Hexagonal TaRhNi from first principles

This crystal was derived from TaIrNi (P63/mmc) by replacing Ir by Rh.

Method
Our DFT code relaxed the cell in r2SCAN, with our DFT code's soft PAW datasets, plane waves to 500 eV, Gaussian smearing of 0.1 eV. A copy was also relaxed with the hybrid HSE06 (our DFT code).

Computing times, on virtual CPUs of a shared AMD EPYC server
Method | k-points | One run
r2SCAN (our DFT code) | 10×10×7 | 39 s on 1 CPU
SCAN+rVV10 (VASP) | 10×10×7 | not given
LAK (VASP) | 10×10×7 | not given
HSE06 (our DFT code) | 8×8×6 | 48 s on 4 CPUs
HISS (our DFT code) | 8×8×6 | 53 s on 4 CPUs
One run is the wall time to compute the 6-atom cell from scratch, at fixed geometry with those k-points, plus any analysis of its bands, orbitals and charges, which differs between methods.

The properties listed below are for a state with no moment on Ni. The plasma energy is the unscreened one, from the bands' slopes on the Fermi surface, which was sampled on a fine grid of its own, and not on the k-mesh. It is not the plasmon's energy, which is shifted by transitions between bands. Among metals that have been measured, Drude fits to optical data mostly come within 10% of such values for simple and noble metals. They are up to about 40% lower for transition metals and their compounds, and lower still for strongly correlated ones. The mean over directions is a root mean square. Spin-orbit coupling can matter with Ta: in tests on metals with 5d elements, it lowered the plasma energy by 5% typically and 17% at most. The resistivity is only the part that phonons cause in a perfect, ordered crystal, by the Boltzmann equation with harmonic phonons and no thermal expansion. In tests, half of 74 compounds measured 1.1 to 2 times r2SCAN's value, or 1.2 to 2.1 times PBEsol's, in part from their defects. A quarter measured more, carbides often several times as much, and a few about a third less than was computed. Spin-orbit coupling is left out, and can matter with Ta: in tests with Ta, W, Re, Ir and Pt, leaving it out put the resistivity 4 to 36% low. The mean over directions is the inverse of the mean conductivity, and is near a polycrystal's value. HSE06 tends to make a metal's bands too wide and its moments too large, so a GGA is often nearer to measurement.

Structure
The crystal is hexagonal (P63/mmc). Its primitive cell in extended XYZ format, in Å:
6
Lattice="4.2474 0 0 -2.1237 3.6783 0 0 0 5.3039" pbc="T T T"
Ni 0 2.452 3.978
Ni 2.124 1.226 1.326
Ta 0 2.452 1.326
Ta 2.124 1.226 3.978
Rh 0 0 0
Rh 0 0 2.652

Stability
At 0 K, r2SCAN finds no imaginary vibration in a supercell of 192 atoms.

Properties
Formation energy (eV/atom): r2SCAN gives −0.437, HSE06 gives −0.510
Volume per atom (Å³): r2SCAN gives 13.81, HSE06 gives 13.70
Resistivity from phonons at 300 K (mean over directions), in μΩ cm: r2SCAN gives 24.5
Drude plasma energy (mean over directions), in eV: r2SCAN gives 2.71

It has no band gap in r2SCAN, and the states at the Fermi level are mainly Rh d and Ta d. It has none in HSE06 or HISS either.